Crystal record: CrTiVN3 (P-3m1)

This crystal was derived from CrTiNbN3 (P3m1; itself made from NbN by substitution) by rearranging the Ti and Nb atoms into a pattern of space group P-3m1, then replacing Nb by V.

How was it computed?
The geometry is from PBEsol (GPAW, 850 eV cutoff) under symmetry constraints. Single-point runs followed with LDA (Quantum ESPRESSO). Values from the machine-learned potential PET-OMat-S follow a separate relaxation.

Computing times, on virtual CPUs of a shared server
Method | k-points | One run
PBEsol (GPAW) | 12×12×2 | 8.2 min on 8 CPUs
LDA (Quantum ESPRESSO) | 12×12×2 | not given
PET-OMat-S | n/a | under 1 s on 1 CPU
One run is the wall time to compute the 12-atom cell from scratch, at fixed geometry with those k-points, plus any analysis of its bands, orbitals and charges, which differs between methods.

A machine-learned potential finds that this structure, once disturbed, distorts and gains at least 9 meV per atom. The spins were started parallel, and another order may lie lower.

What does the calculation predict?
Property | Method and value
Formation energy (eV/atom) | PET-OMat-S gives −1.085
Spin moment per atom (μB) | PBEsol gives 0.31, LDA gives 0.00
Volume per atom (Å³) | PBEsol gives 8.77, PET-OMat-S gives 9.03
Bulk modulus (GPa) | PET-OMat-S gives 251

It has no band gap in PBEsol, and the states at the Fermi level are mainly V d, Cr d and Ti d.

What is known of its stability?
At 0 K, PET-OMat-S finds it unstable, with imaginary vibration in a supercell of 48 atoms (down to 147i cm⁻¹).

Where are the atoms?
The crystal is trigonal (P-3m1). Its primitive cell in POSCAR format:
CrTiVN3
1.0
0 1.4719 -2.5494
0 1.4719 2.5494
14.0251 0 0
N Ti V Cr
6 2 2 2
Direct
0 0 0.9893
0 0 0.4981
0.6667 0.3333 0.3379
0.6667 0.3333 0.8291
0.3333 0.6667 0.1636
0.3333 0.6667 0.6636
0 0 0.2505
0.6667 0.3333 0.0768
0 0 0.7458
0.6667 0.3333 0.5815
0.3333 0.6667 0.4189
0.3333 0.6667 0.9084